Relaxed structures: In3Ga2AlAs6

In In3Ga2AlAs6, every As atom was replaced by P or Sb. Each began in the structure of In3Ga2AlAs6, and the atoms and the lattice relaxed within its symmetry.

In3Ga2AlAs6 (P-4m2), relaxed in r2SCAN (our DFT code):
{"group": "P-4m2", "cell": {"a": 4.157, "c": 17.716}, "sites": [["Al", "1b", 0.5, 0.5, 0], ["As", "2g", 0, 0.5, 0.076], ["As", "2g", 0, 0.5, 0.4099], ["As", "2g", 0, 0.5, 0.7436], ["Ga", "2f", 0.5, 0.5, 0.3332], ["In", "1d", 0, 0, 0.5], ["In", "2e", 0, 0, 0.1664]]}

In3Ga2AlAs6 (P-4m2), relaxed in LDA (VASP):
{"group": "P-4m2", "cell": {"a": 4.119, "c": 17.497}, "sites": [["Al", "1b", 0.5, 0.5, 0], ["As", "2g", 0, 0.5, 0.0766], ["As", "2g", 0, 0.5, 0.4101], ["As", "2g", 0, 0.5, 0.7433], ["Ga", "2f", 0.5, 0.5, 0.3334], ["In", "1d", 0, 0, 0.5], ["In", "2e", 0, 0, 0.1668]]}

In3Ga2AlP6 (P-4m2), relaxed in PBEsol (our DFT code):
{"group": "P-4m2", "cell": {"a": 3.998, "c": 17.03}, "sites": [["Al", "1b", 0.5, 0.5, 0], ["Ga", "2f", 0.5, 0.5, 0.3333], ["In", "1d", 0, 0, 0.5], ["In", "2e", 0, 0, 0.1667], ["P", "2g", 0, 0.5, 0.0761], ["P", "2g", 0, 0.5, 0.4096], ["P", "2g", 0, 0.5, 0.7429]]}

In3Ga2AlP6 (P-4m2), relaxed in LDA (CP2K):
{"group": "P-4m2", "cell": {"a": 3.971, "c": 16.921}, "sites": [["Al", "1b", 0.5, 0.5, 0], ["Ga", "2f", 0.5, 0.5, 0.3333], ["In", "1d", 0, 0, 0.5], ["In", "2e", 0, 0, 0.1666], ["P", "2g", 0, 0.5, 0.0758], ["P", "2g", 0, 0.5, 0.4096], ["P", "2g", 0, 0.5, 0.743]]}

In3Ga2AlSb6 (P-4m2), relaxed in PBEsol (our DFT code):
{"group": "P-4m2", "cell": {"a": 4.482, "c": 18.921}, "sites": [["Al", "1b", 0.5, 0.5, 0], ["Ga", "2f", 0.5, 0.5, 0.3336], ["In", "1d", 0, 0, 0.5], ["In", "2e", 0, 0, 0.1671], ["Sb", "2g", 0, 0.5, 0.0779], ["Sb", "2g", 0, 0.5, 0.411], ["Sb", "2g", 0, 0.5, 0.7438]]}

In3Ga2AlSb6 (P-4m2), relaxed in LDA (VASP):
{"group": "P-4m2", "cell": {"a": 4.447, "c": 18.755}, "sites": [["Al", "1b", 0.5, 0.5, 0], ["Ga", "2f", 0.5, 0.5, 0.3339], ["In", "1d", 0, 0, 0.5], ["In", "2e", 0, 0, 0.1677], ["Sb", "2g", 0, 0.5, 0.0786], ["Sb", "2g", 0, 0.5, 0.4111], ["Sb", "2g", 0, 0.5, 0.7434]]}

In3Ga2AlP6 (P-4m2), held on the lattice of In3Ga2AlAs6, relaxed in r2SCAN (our DFT code):
{"group": "P-4m2", "cell": {"a": 4.157, "c": 17.716}, "sites": [["Al", "1b", 0.5, 0.5, 0], ["Ga", "2f", 0.5, 0.5, 0.3332], ["In", "1d", 0, 0, 0.5], ["In", "2e", 0, 0, 0.1664], ["P", "2g", 0, 0.5, 0.076], ["P", "2g", 0, 0.5, 0.41], ["P", "2g", 0, 0.5, 0.7437]]}

In3Ga2AlP6 (P-4m2), held on the lattice of In3Ga2AlAs6, relaxed in PBEsol (our DFT code):
{"group": "P-4m2", "cell": {"a": 4.15, "c": 17.638}, "sites": [["Al", "1b", 0.5, 0.5, 0], ["Ga", "2f", 0.5, 0.5, 0.3332], ["In", "1d", 0, 0, 0.5], ["In", "2e", 0, 0, 0.1665], ["P", "2g", 0, 0.5, 0.0763], ["P", "2g", 0, 0.5, 0.4101], ["P", "2g", 0, 0.5, 0.7437]]}

In3Ga2AlP6 (P-4m2), held on the lattice of In3Ga2AlAs6, relaxed in LDA (CP2K):
{"group": "P-4m2", "cell": {"a": 4.123, "c": 17.52}, "sites": [["Al", "1b", 0.5, 0.5, 0], ["Ga", "2f", 0.5, 0.5, 0.3332], ["In", "1d", 0, 0, 0.5], ["In", "2e", 0, 0, 0.1665], ["P", "2g", 0, 0.5, 0.0762], ["P", "2g", 0, 0.5, 0.4101], ["P", "2g", 0, 0.5, 0.7436]]}
